Computed properties of TaWS4 (Pmma)

The starting structure is that of WS2 (P6_3/mmc), with 1/2 of the W replaced by Ta in one ordered arrangement.

Structure relaxed by PBE+D3(BJ) in the program VASP.

Computing times, on virtual CPUs of a shared server
Method | k-points | One run
PBE+D3(BJ) (VASP) | 3×10×6 | 3 min on 2 CPUs
One run is the wall time to compute the 12-atom cell from scratch, at fixed geometry with those k-points, plus any analysis of its bands, orbitals and charges, which differs between methods.

The density of states is a broadened average over interpolated bands, and can be 20% or more from the value at the Fermi level itself. The formation energy's elemental references include the S8 molecule.

The crystal is orthorhombic (Pmma). Its primitive cell in JSON:
{"lattice_angstrom": [[11.9912, 0.0, 0.0], [0.0, 3.2318, 0.0], [0.0, 0.0, 5.6105]], "species": ["S", "S", "S", "S", "S", "S", "S", "S", "Ta", "Ta", "W", "W"], "fractional": [[0.6188, 0.5, 0.3371], [0.121, 0.0, 0.1714], [0.8812, 0.5, 0.3371], [0.379, 0.0, 0.1714], [0.621, 0.0, 0.8286], [0.1188, 0.5, 0.6629], [0.879, 0.0, 0.8286], [0.3812, 0.5, 0.6629], [0.75, 0.0, 0.1695], [0.25, 0.0, 0.8305], [0.25, 0.5, 0.3358], [0.75, 0.5, 0.6642]]}

Property | PBE+D3(BJ)
Formation energy (eV/atom) | −1.047
Volume per atom (Å³) | 18.12
Density of states within 0.4 eV of E_F (states/eV per atom) | 0.40

It has no band gap in PBE+D3(BJ), and the states at the Fermi level are mainly W d, Ta d and S p.